Crystal record: Cu3PTe4 (P-43m)

This crystal was modelled from Cu3PSe4 (P-43m) by replacing Se by Te.

The DFT code relaxed the cell in r2SCAN, with the DFT code's soft PAW datasets, plane waves to 500 eV, Gaussian smearing of 0.1 eV. A copy was also relaxed with PBEsol.

Computing times, on virtual CPUs of a shared AMD EPYC server
Method | k-points | One run
r2SCAN | 7×7×7 | 77 s on 1 CPU
PBEsol | 7×7×7 | 37 s on 1 CPU
r2SCAN+SOC | 7×7×7 | 75 s on 2 CPUs
HSE06 | 6×6×6 | 1.7 min on 8 CPUs
HSE03 | 6×6×6 | 2.8 min on 8 CPUs
One run is the wall time to compute the 8-atom cell from scratch, at fixed geometry with those k-points, plus any analysis of its bands, orbitals and charges, which differs between methods.

The formation energy's elemental references include orthorhombic P. For the thermal conductivity, force constants were fitted to randomly displaced supercells, with k-meshes of their own, for the phonons' Boltzmann equation with three-phonon, four-phonon and isotope scattering. The crystal is perfect, ordered and at its 0 K volume, and conduction and scattering by electrons are left out. With r2SCAN or PBEsol, half of about 90 measured crystals came within a fifth and nine in ten within a factor of 2, not counting the softest and most anharmonic, for which no value is given. Where a gap was too narrow for Born charges, long-range dipole forces are left out, which in tests changed a value by up to about 10%. A learned potential lacks long-range dipole forces, and is typically 10 to 25% from DFT.

data_Cu3PTe4
_symmetry_space_group_name_H-M 'P-43m'
_symmetry_Int_Tables_number 215
_cell_length_a 5.903
_cell_length_b 5.903
_cell_length_c 5.903
_cell_angle_alpha 90
_cell_angle_beta 90
_cell_angle_gamma 90
loop_
_atom_site_label
_atom_site_fract_x
_atom_site_fract_y
_atom_site_fract_z
P1 0 0 0
Cu1 0 0.5 0.5
Te1 0.2557 0.2557 0.2557

Formation energy (eV/atom): r2SCAN gives −0.018, PBEsol gives 0.041
Volume per atom (Å³): r2SCAN gives 25.71, PBEsol gives 25.07
Mean lattice thermal conductivity at 300 K (W/(m K)): r2SCAN gives 5.87, PBEsol gives 6.52
Bulk modulus (GPa): PBEsol gives 63

It has no band gap in r2SCAN, and the states at the Fermi level are mainly Te p and Cu d. It has none in HSE06 or HSE03 either. The machine-learned potential PET-OMat-S disagrees on the mean lattice thermal conductivity at 300 K, giving 3.79 W/(m K).

At 0 K, r2SCAN finds no imaginary vibration at the zone centre.